Computed properties of Sc6Ir3RhSn2 (I4mm)

This crystal was built from Sc3Ir2Sn (P4/mmm) by replacing 25% of the Ir by Rh in an ordered pattern.

How was it computed?
Structure relaxed by r2SCAN in the program VASP. Relaxed separately: PBEsol (Quantum ESPRESSO) and the machine-learned potential SevenNet-0.

Computing times, on virtual CPUs of a shared Intel Xeon server
Method | k-points | One run
r2SCAN (VASP) | 8×8×8 | not given
PBEsol (Quantum ESPRESSO) | 8×8×8 | 10 min on 16 CPUs
SevenNet-0 | n/a | under 1 s on 1 CPU
One run is the wall time to compute the 12-atom cell from scratch, at fixed geometry with those k-points, plus any analysis of its bands, orbitals and charges, which differs between methods.

The density of states is a broadened average over interpolated bands, and can be 20% or more from the value at the Fermi level itself.

Where are the atoms?
The crystal is tetragonal (I4mm). Its primitive cell in POSCAR format:
Sc6Ir3RhSn2
1.0
-3.1541 3.1541 0
-3.1541 -3.1541 0
3.1541 0 11.334
Sc Sn Rh Ir
6 2 1 3
Direct
0.0003 0.0003 0.0006
0.5003 0.5003 0.0006
0.1473 0.1473 0.2946
0.6473 0.6473 0.2946
0.3526 0.3526 0.7051
0.8526 0.8526 0.7051
0.2495 0.7495 0.499
0.7501 0.2501 0.5002
0.0747 0.5747 0.1493
0.5757 0.0757 0.1514
0.4248 0.9248 0.8497
0.925 0.425 0.85

What is known of its stability?
At 0 K, SevenNet-0 finds no imaginary vibration in a supercell of 48 atoms.

What does the calculation predict?
Property | r2SCAN | PBEsol | SevenNet-0
Formation energy (eV/atom) | −0.958 | −0.888 | −0.944
Volume per atom (Å³) | 18.79 | 18.19 | 19.02
Bulk modulus (GPa) | n/a | n/a | 115
Density of states within 0.4 eV of E_F (states/eV per atom) | 0.42 | 0.48 | n/a

It has no band gap in r2SCAN.